Li2VNiS4 (C2/m)

This crystal was modelled from Li2VFeS4 (C2/m; itself made from LiVS2 by substitution) by replacing Fe by Ni.

How was it computed?
We optimised the atoms and lattice with plane-wave PBEsol in VASP, keeping the symmetry. For comparison we relaxed it with the machine-learned potential SevenNet-0.

Computing times, on virtual CPUs of a shared server
Method | k-points | One run
PBEsol (VASP) | 12×8×12 | 5 min on 16 CPUs
SevenNet-0 | n/a | under 1 s on 1 CPU
One run is the wall time to compute the 8-atom cell from scratch, at fixed geometry with those k-points, plus any analysis of its bands, orbitals and charges, which differs between methods.

The density of states is a broadened average over interpolated bands, and can be 20% or more from the value at the Fermi level itself. The formation energy's elemental references include the S8 molecule. The spins were started parallel, and another order may lie lower.

Where are the atoms?
The crystal is monoclinic (C2/m). Its primitive cell in fractional coordinates:
a, b, c = 3.318, 6.109, 6.659 Å; α, β, γ = 115.07°, 104.43°, 90°
Li 0.243 0.235 0.4861
Li 0.757 0.765 0.5139
S 0.8819 0.5434 0.7639
S 0.1181 0.4566 0.2361
S 0.3977 0.0635 0.7954
S 0.6023 0.9365 0.2046
V 0.5 0.5 0
Ni 0 0 0

What does the calculation predict?
Property | PBEsol | SevenNet-0
Formation energy (eV/atom) | −0.919 | −0.850
Spin moment per atom (μB) | 0.08 | n/a
Volume per atom (Å³) | 14.69 | 15.30
Bulk modulus (GPa) | n/a | 50
Density of states at E_F (states/eV per atom) | 0.56 | n/a

It has no band gap in PBEsol, and the states at the Fermi level are mainly V d, Ni d and S p.

What is known of its stability?
At 0 K, SevenNet-0 finds it unstable, with imaginary vibration at the zone centre (down to 25i cm⁻¹).